Relaxed structures: Sb4Se3Te3

Films of Sb4Se3Te3 with (010) faces were cut to different thicknesses. Each has the bulk's composition, and bare surfaces. Indices refer to the conventional cell of the ordered crystal (C2/m). On the hexagonal axes of the simpler crystal in which Se and Te aren't told apart, (010) is of the type {11-20}. The in-plane lattice was held at the bulk's, and all atoms relaxed.

The (010) surface of Sb4Se3Te3 (C2/m), 4.2 Å film, relaxed in PBEsol:
20
Lattice="7.1826 0.0069 0 -2.2501 19.439 0 0 0 15.0751" pbc="T T F"
Sb 0.667 1.78 5.545
Sb 4.265 17.665 5.545
Te 3.591 0.003 5.577
Se 5.684 3.336 5.69
Se -0.751 16.11 5.69
Se 0 0 7.332
Te 2.003 3.488 7.283
Te 2.93 15.958 7.283
Sb 4.418 1.971 7.421
Sb 0.515 17.474 7.421
Sb 1.64 7.755 7.654
Se -1.125 9.72 7.743
Sb 3.293 11.691 7.654
Te 4.055 6.238 7.792
Te 0.878 13.208 7.792
Se 0.374 6.39 9.385
Se 4.559 13.056 9.385
Sb 5.39 7.946 9.53
Te 2.466 9.723 9.498
Sb -0.458 11.5 9.53
